Relaxed structures: Pr2CuO4

Biaxial strain was applied to Pr2CuO4 in the (001) plane. Positive strain is tensile. The atoms and the rest of the lattice relaxed, so that the only stress is the imposed one.

Pr2CuO4 (I4/mmm), +0.8% biaxial strain in the (001) plane, spin-polarized, relaxed in PBE (VASP):
{"group": "I4/mmm", "cell": {"a": 4.002, "c": 11.871}, "sites": [["Cu", "2a", 0, 0, 0], ["O", "4c", 0, 0.5, 0], ["O", "4d", 0, 0.5, 0.25], ["Pr", "4e", 0, 0, 0.3539]]}

Pr2CuO4 (I4/mmm), +1.6% biaxial strain in the (001) plane, spin-polarized, relaxed in PBE (VASP):
{"group": "I4/mmm", "cell": {"a": 4.034, "c": 11.824}, "sites": [["Cu", "2a", 0, 0, 0], ["O", "4c", 0, 0.5, 0], ["O", "4d", 0, 0.5, 0.25], ["Pr", "4e", 0, 0, 0.3535]]}

Pr2CuO4 (I4/mmm), +2.4% biaxial strain in the (001) plane, spin-polarized, relaxed in PBE (VASP):
{"group": "I4/mmm", "cell": {"a": 4.066, "c": 11.78}, "sites": [["Cu", "2a", 0, 0, 0], ["O", "4c", 0, 0.5, 0], ["O", "4d", 0, 0.5, 0.25], ["Pr", "4e", 0, 0, 0.3532]]}

Pr2CuO4 (I4/mmm), +2.4% biaxial strain in the (001) plane, other dimensions held, spin-polarized, relaxed in PBE (VASP):
{"group": "I4/mmm", "cell": {"a": 4.066, "c": 11.921}, "sites": [["Cu", "2a", 0, 0, 0], ["O", "4c", 0, 0.5, 0], ["O", "4d", 0, 0.5, 0.25], ["Pr", "4e", 0, 0, 0.353]]}
